Relaxed structures: MgCdZnO3

In strained MgCdZnO3, one Mg atom in 4 was replaced by Cu or Bi. All runs used one cell of 24 atoms, in which the atoms and the lattice normal to the strained plane relaxed.

MgCdZnO3 (P3m1), under -1% of biaxial strain in the (0001) plane, relaxed in PBEsol (VASP):
{"group": "P3m1", "cell": {"a": 3.068, "c": 7.762}, "sites": [["Cd", "1a", 0, 0, 0.6652], ["Mg", "1b", "1/3", "2/3", 0.3224], ["O", "1a", 0, 0, 0.1711], ["O", "1b", "1/3", "2/3", 0.8591], ["O", "1c", "2/3", "1/3", 0.4703], ["Zn", "1c", "2/3", "1/3", 0.0119]]}

Cu substituting for Mg in MgCdZnO3 (P3m1), under -1% of biaxial strain in the (0001) plane, 1 in 4, spin-polarized, relaxed in PBEsol (VASP):
{"group": "P3m1", "cell": {"a": 6.136, "c": 7.77}, "sites": [["Cd", "1c", "2/3", "1/3", 0.6685], ["Cd", "3d", 0.1663, 0.3326, 0.6643], ["Cu", "1a", 0, 0, 0.3228], ["Mg", "3d", 0.0003, 0.5002, 0.3223], ["O", "1a", 0, 0, 0.8595], ["O", "1b", "1/3", "2/3", 0.4702], ["O", "1c", "2/3", "1/3", 0.1711], ["O", "3d", 0.0005, 0.5003, 0.8596], ["O", "3d", 0.1684, 0.3368, 0.1696], ["O", "3d", 0.3352, 0.1676, 0.4707], ["Zn", "1b", "1/3", "2/3", 0.0078], ["Zn", "3d", 0.3319, 0.166, 0.0135]]}

Bi substituting for Mg in MgCdZnO3 (P3m1), under -1% of biaxial strain in the (0001) plane, 1 in 4, relaxed in PBEsol (VASP):
{"group": "P3m1", "cell": {"a": 6.136, "c": 8.119}, "sites": [["Bi", "1a", 0, 0, 0.3215], ["Cd", "1c", "2/3", "1/3", 0.6744], ["Cd", "3d", 0.1674, 0.3347, 0.671], ["Mg", "3d", 0.0013, 0.5006, 0.3225], ["O", "1a", 0, 0, 0.873], ["O", "1b", "1/3", "2/3", 0.4673], ["O", "1c", "2/3", "1/3", 0.1706], ["O", "3d", 0.179, 0.3579, 0.1629], ["O", "3d", 0.3591, 0.1795, 0.4762], ["O", "3d", 0.5002, 0.0004, 0.8608], ["Zn", "1b", "1/3", "2/3", 0.0029], ["Zn", "3d", 0.3409, 0.1705, 0.0033]]}
